Monoclinic Ge4SSe2Te from first principles

This crystal was derived from Ge4SSe2Te (Pm; itself made from GeSe by substitution) by rearranging the S and Se atoms into a pattern of space group Cm.

rev-vdW-DF2: plane-wave DFT (VASP), gave the structure
PBE0@PBE: hybrid DFT (GPAW), at the rev-vdW-DF2 geometry
GLLB-SC: DFT with a model potential (GPAW), at the rev-vdW-DF2 geometry

Computing times, on virtual CPUs of a shared server
Method | k-points | One run
rev-vdW-DF2 (VASP) | 5×5×5 | not given
GLLB-SC (GPAW) | 5×5×5 | 8.5 min on 2 CPUs
PBE0@PBE (GPAW) | 3×3×3 | 9.5 min on 4 CPUs
One run is the wall time to compute the 16-atom cell from scratch, at fixed geometry with those k-points, plus any analysis of its bands, orbitals and charges, which differs between methods.

The PBE0@PBE k-mesh misses a band edge, which was reached by a step of 0.19 eV along the rev-vdW-DF2 bands. Spin-orbit coupling is left out of the properties listed below, though the crystal holds Te. The formation energy's elemental references include the S8 molecule. In rev-vdW-DF2, the conduction edge lies off the points of symmetry and was only roughly located, which at times puts the electron mass 10% or more off.

The crystal is monoclinic (Cm). Its primitive cell in extended XYZ format, in Å:
16
Lattice="-4.4738 3.9131 -0.0152 4.4738 3.9131 0.0152 0.0453 -3.9131 -11.0233" pbc="T T T"
S -0.013 1.957 -3.946
S -2.141 1.957 -9.295
Se 0.094 5.87 -3.94
Se 2.268 1.957 -9.316
Se 0.078 -0.008 -7.081
Se 0.078 3.921 -7.081
Ge 0.351 5.87 -1.388
Ge 0.271 1.957 -1.546
Ge -0.537 3.838 -9.616
Ge -0.537 0.075 -9.616
Ge -1.581 3.861 -4.295
Ge -1.581 0.052 -4.295
Ge -2.654 1.957 -6.912
Ge 1.779 1.957 -6.796
Te -2.229 3.938 -1.548
Te 2.245 3.888 -1.532

Property | Method and value
Band gap (eV) | rev-vdW-DF2 gives 0.60, PBE0@PBE gives 1.57, GLLB-SC gives 1.07
Formation energy (eV/atom) | rev-vdW-DF2 gives −0.219
Volume per atom (Å³) | rev-vdW-DF2 gives 24.12
Harmonic-mean electron mass (m_e) | rev-vdW-DF2 gives 0.236, GLLB-SC gives 0.255

In rev-vdW-DF2 the gap is indirect; the conduction edge is mainly Ge p.